Relaxed structures: LaAgSbF

A uniaxial stress strained LaAgSbF along [001]. Positive strain is tensile. Indices refer to the conventional cell of the ordered crystal (P4/nmm). The atoms and the rest of the lattice relaxed, so that the only stress is the imposed one.

LaAgSbF (P4/nmm), -1% uniaxial strain along [001], relaxed in r2SCAN (VASP):
{"group": "P4/nmm", "origin": 2, "cell": {"a": 4.31, "c": 9.182}, "sites": [["Ag", "2a", 0.25, 0.75, 0], ["F", "2b", 0.25, 0.75, 0.5], ["La", "2c", 0.25, 0.25, 0.6627], ["Sb", "2c", 0.25, 0.25, 0.2036]]}

LaAgSbF (P4/nmm), -1% uniaxial strain along [001], relaxed in PBEsol (VASP):
{"group": "P4/nmm", "origin": 2, "cell": {"a": 4.29, "c": 8.885}, "sites": [["Ag", "2a", 0.25, 0.75, 0], ["F", "2b", 0.25, 0.75, 0.5], ["La", "2c", 0.25, 0.25, 0.6656], ["Sb", "2c", 0.25, 0.25, 0.2037]]}

LaAgSbF (P4/nmm), -2% uniaxial strain along [001], relaxed in r2SCAN (VASP):
{"group": "P4/nmm", "origin": 2, "cell": {"a": 4.326, "c": 9.09}, "sites": [["Ag", "2a", 0.25, 0.75, 0], ["F", "2b", 0.25, 0.75, 0.5], ["La", "2c", 0.25, 0.25, 0.6627], ["Sb", "2c", 0.25, 0.25, 0.2041]]}

LaAgSbF (P4/nmm), -2% uniaxial strain along [001], relaxed in PBEsol (VASP):
{"group": "P4/nmm", "origin": 2, "cell": {"a": 4.305, "c": 8.795}, "sites": [["Ag", "2a", 0.25, 0.75, 0], ["F", "2b", 0.25, 0.75, 0.5], ["La", "2c", 0.25, 0.25, 0.6656], ["Sb", "2c", 0.25, 0.25, 0.2043]]}

LaAgSbF (P4/nmm), -3% uniaxial strain along [001], relaxed in r2SCAN (VASP):
{"group": "P4/nmm", "origin": 2, "cell": {"a": 4.34, "c": 8.997}, "sites": [["Ag", "2a", 0.25, 0.75, 0], ["F", "2b", 0.25, 0.75, 0.5], ["La", "2c", 0.25, 0.25, 0.6629], ["Sb", "2c", 0.25, 0.25, 0.2046]]}

LaAgSbF (P4/nmm), -3% uniaxial strain along [001], relaxed in PBEsol (VASP):
{"group": "P4/nmm", "origin": 2, "cell": {"a": 4.32, "c": 8.706}, "sites": [["Ag", "2a", 0.25, 0.75, 0], ["F", "2b", 0.25, 0.75, 0.5], ["La", "2c", 0.25, 0.25, 0.6655], ["Sb", "2c", 0.25, 0.25, 0.2049]]}

LaAgSbF (P4/nmm), -3% uniaxial strain along [001], other dimensions held, relaxed in r2SCAN (VASP):
{"group": "P4/nmm", "origin": 2, "cell": {"a": 4.297, "c": 8.997}, "sites": [["Ag", "2a", 0.25, 0.75, 0], ["F", "2b", 0.25, 0.75, 0.5], ["La", "2c", 0.25, 0.25, 0.6633], ["Sb", "2c", 0.25, 0.25, 0.2047]]}

LaAgSbF (P4/nmm), -3% uniaxial strain along [001], other dimensions held, relaxed in PBEsol (VASP):
{"group": "P4/nmm", "origin": 2, "cell": {"a": 4.275, "c": 8.706}, "sites": [["Ag", "2a", 0.25, 0.75, 0], ["F", "2b", 0.25, 0.75, 0.5], ["La", "2c", 0.25, 0.25, 0.6659], ["Sb", "2c", 0.25, 0.25, 0.2053]]}
